Relaxed structures: TiSiO4

Biaxial strain was applied to TiSiO4 in the (001) plane. Positive strain is tensile. Indices refer to the conventional cell of the ordered crystal (F-43m). The atoms and the rest of the lattice relaxed, so that the only stress is the imposed one.

TiSiO4 (F-43m), relaxed in r2SCAN (VASP):
{"group": "F-43m", "cell": {"a": 7.897}, "sites": [["O", "16e", 0.1317, 0.1317, 0.6317], ["Si", "4d", 0.25, 0.25, 0.75], ["Ti", "4b", 0, 0, 0.5]]}

TiSiO4 (F-43m), relaxed in WC (GPAW):
{"group": "F-43m", "cell": {"a": 7.926}, "sites": [["O", "16e", 0.131, 0.131, 0.631], ["Si", "4d", 0.25, 0.25, 0.75], ["Ti", "4b", 0, 0, 0.5]]}

TiSiO4 (F-43m), -1.5% biaxial strain in the (001) plane, relaxed in r2SCAN (VASP):
{"group": "I-4m2", "cell": {"a": 5.5, "c": 8.073}, "sites": [["O", "8i", 0, 0.2625, 0.3676], ["Si", "2c", 0, 0.5, 0.25], ["Ti", "2b", 0, 0, 0.5]]}

TiSiO4 (F-43m), -1.5% biaxial strain in the (001) plane, relaxed in PBEsol (VASP):
{"group": "I-4m2", "cell": {"a": 5.508, "c": 8.085}, "sites": [["O", "8i", 0, 0.2617, 0.3681], ["Si", "2c", 0, 0.5, 0.25], ["Ti", "2b", 0, 0, 0.5]]}

TiSiO4 (F-43m), -1.5% biaxial strain in the (001) plane, relaxed in WC (GPAW):
{"group": "I-4m2", "cell": {"a": 5.521, "c": 8.104}, "sites": [["O", "8i", 0, 0.2613, 0.3683], ["Si", "2c", 0, 0.5, 0.25], ["Ti", "2b", 0, 0, 0.5]]}

TiSiO4 (F-43m), +1.5% biaxial strain in the (001) plane, relaxed in r2SCAN (VASP):
{"group": "I-4m2", "cell": {"a": 5.668, "c": 7.718}, "sites": [["O", "8i", 0, 0.2641, 0.3691], ["Si", "2c", 0, 0.5, 0.25], ["Ti", "2b", 0, 0, 0.5]]}

TiSiO4 (F-43m), +1.5% biaxial strain in the (001) plane, relaxed in PBEsol (VASP):
{"group": "I-4m2", "cell": {"a": 5.676, "c": 7.727}, "sites": [["O", "8i", 0, 0.2632, 0.3695], ["Si", "2c", 0, 0.5, 0.25], ["Ti", "2b", 0, 0, 0.5]]}

TiSiO4 (F-43m), +1.5% biaxial strain in the (001) plane, relaxed in WC (GPAW):
{"group": "I-4m2", "cell": {"a": 5.689, "c": 7.745}, "sites": [["O", "8i", 0, 0.2628, 0.3696], ["Si", "2c", 0, 0.5, 0.25], ["Ti", "2b", 0, 0, 0.5]]}

TiSiO4 (F-43m), +3% biaxial strain in the (001) plane, relaxed in r2SCAN (VASP):
{"group": "I-4m2", "cell": {"a": 5.752, "c": 7.534}, "sites": [["O", "8i", 0, 0.2648, 0.37], ["Si", "2c", 0, 0.5, 0.25], ["Ti", "2b", 0, 0, 0.5]]}

TiSiO4 (F-43m), +3% biaxial strain in the (001) plane, relaxed in PBEsol (VASP):
{"group": "I-4m2", "cell": {"a": 5.76, "c": 7.542}, "sites": [["O", "8i", 0, 0.2638, 0.6298], ["Si", "2d", 0, 0.5, 0.75], ["Ti", "2b", 0, 0, 0.5]]}

TiSiO4 (F-43m), +3% biaxial strain in the (001) plane, relaxed in WC (GPAW):
{"group": "I-4m2", "cell": {"a": 5.773, "c": 7.559}, "sites": [["O", "8i", 0, 0.2634, 0.3704], ["Si", "2c", 0, 0.5, 0.25], ["Ti", "2b", 0, 0, 0.5]]}

TiSiO4 (F-43m), +3% biaxial strain in the (001) plane, other dimensions held, relaxed in r2SCAN (VASP):
{"group": "I-4m2", "cell": {"a": 5.752, "c": 7.897}, "sites": [["O", "8i", 0, 0.2642, 0.3687], ["Si", "2c", 0, 0.5, 0.25], ["Ti", "2b", 0, 0, 0.5]]}

TiSiO4 (F-43m), +3% biaxial strain in the (001) plane, other dimensions held, relaxed in PBEsol (VASP):
{"group": "I-4m2", "cell": {"a": 5.76, "c": 7.908}, "sites": [["O", "8i", 0, 0.2632, 0.6309], ["Si", "2d", 0, 0.5, 0.75], ["Ti", "2b", 0, 0, 0.5]]}

TiSiO4 (F-43m), +3% biaxial strain in the (001) plane, other dimensions held, relaxed in WC (GPAW):
{"group": "I-4m2", "cell": {"a": 5.773, "c": 7.926}, "sites": [["O", "8i", 0, 0.2628, 0.3693], ["Si", "2c", 0, 0.5, 0.25], ["Ti", "2b", 0, 0, 0.5]]}
